Relaxed structures: CoPS3

In CoPS3, every P atom was replaced by As, Sb or Bi. Each began in the structure of CoPS3, and the atoms and the lattice relaxed within its symmetry.

CoPS3 (C2/m), relaxed in LDA (SIESTA) (doubtful: it relaxed to a cell whose proportions differ from the given one's by over 8%):
{"group": "C2/m", "cell": {"a": 5.788, "b": 9.863, "c": 5.909, "beta": 108.7}, "sites": [["Co", "4h", 0, 0.3317, 0.5], ["P", "4i", 0.0658, 0, 0.6999], ["S", "4i", 0.1978, 0.5, 0.7349], ["S", "8j", 0.2327, 0.3133, 0.2651]]}

CoAsS3 (C2/m), unstable to distortion according to a learned potential, relaxed in rev-vdW-DF2 (VASP):
{"group": "C2/m", "cell": {"a": 6.019, "b": 10.365, "c": 6.152, "beta": 108.31}, "sites": [["As", "4i", 0.0713, 0, 0.7158], ["Co", "4h", 0, 0.3327, 0.5], ["S", "4i", 0.1693, 0.5, 0.7251], ["S", "8j", 0.2256, 0.2989, 0.2747]]}

CoAsS3 (C2/m), unstable to distortion according to a learned potential, relaxed in LDA (SIESTA):
{"group": "C2/m", "cell": {"a": 5.948, "b": 10.258, "c": 5.897, "beta": 108.72}, "sites": [["As", "4i", 0.0744, 0, 0.7246], ["Co", "4h", 0, 0.3323, 0.5], ["S", "4i", 0.1654, 0.5, 0.7293], ["S", "8j", 0.2216, 0.2961, 0.2688]]}

CoSbS3 (C2/m), relaxed in rev-vdW-DF2 (VASP):
{"group": "C2/m", "cell": {"a": 6.163, "b": 10.624, "c": 6.395, "beta": 109.03}, "sites": [["Co", "4h", 0, 0.3321, 0.5], ["S", "4i", 0.154, 0.5, 0.7143], ["S", "8j", 0.2143, 0.2898, 0.2807], ["Sb", "4i", 0.0863, 0, 0.7413]]}

CoSbS3 (C2/m), relaxed in LDA (SIESTA):
{"group": "C2/m", "cell": {"a": 6.084, "b": 10.488, "c": 6.232, "beta": 110.25}, "sites": [["Co", "4h", 0, 0.3317, 0.5], ["S", "4i", 0.1536, 0.5, 0.7163], ["S", "8j", 0.2058, 0.2865, 0.2769], ["Sb", "4i", 0.0948, 0, 0.7481]]}

CoBiS3 (C2/m), unstable to distortion according to a learned potential, relaxed in rev-vdW-DF2 (VASP):
{"group": "C2/m", "cell": {"a": 6.056, "b": 10.34, "c": 7.399, "beta": 110.15}, "sites": [["Bi", "4i", 0.1404, 0.5, 0.8331], ["Co", "4h", 0, 0.167, 0.5], ["S", "4i", 0.0208, 0, 0.3152], ["S", "8j", 0.1237, 0.2982, 0.3116]]}

CoBiS3 (C2/m), unstable to distortion according to a learned potential, relaxed in LDA (SIESTA):
{"group": "C2/m", "cell": {"a": 5.992, "b": 10.191, "c": 7.171, "beta": 110.52}, "sites": [["Bi", "4i", 0.1419, 0.5, 0.842], ["Co", "4h", 0, 0.1671, 0.5], ["S", "4i", 0.0131, 0, 0.3124], ["S", "8j", 0.1275, 0.2937, 0.3082]]}

CoAsS3 (C2/m), held on the lattice of CoPS3, relaxed in r2SCAN+rVV10 (VASP):
{"group": "C2/m", "cell": {"a": 5.733, "b": 9.918, "c": 6.408, "beta": 107.27}, "sites": [["As", "4i", 0.0693, 0, 0.7065], ["Co", "4h", 0, 0.3329, 0.5], ["S", "4i", 0.1725, 0.5, 0.7243], ["S", "8j", 0.225, 0.2995, 0.2762]]}

CoAsS3 (C2/m), held on the lattice of CoPS3, relaxed in rev-vdW-DF2 (VASP):
{"group": "C2/m", "cell": {"a": 5.792, "b": 9.993, "c": 6.271, "beta": 107.71}, "sites": [["As", "4i", 0.0716, 0, 0.7136], ["Co", "4h", 0, 0.3328, 0.5], ["S", "4i", 0.168, 0.5, 0.729], ["S", "8j", 0.2208, 0.2966, 0.2716]]}

CoAsS3 (C2/m), held on the lattice of CoPS3, relaxed in LDA (SIESTA) (doubtful: it relaxed to a cell whose proportions differ from the given one's by over 8%):
{"group": "C2/m", "cell": {"a": 5.784, "b": 9.871, "c": 5.91, "beta": 108.72}, "sites": [["As", "4i", 0.0755, 0, 0.7256], ["Co", "4h", 0, 0.3321, 0.5], ["S", "4i", 0.1653, 0.5, 0.7368], ["S", "8j", 0.2147, 0.2948, 0.2623]]}
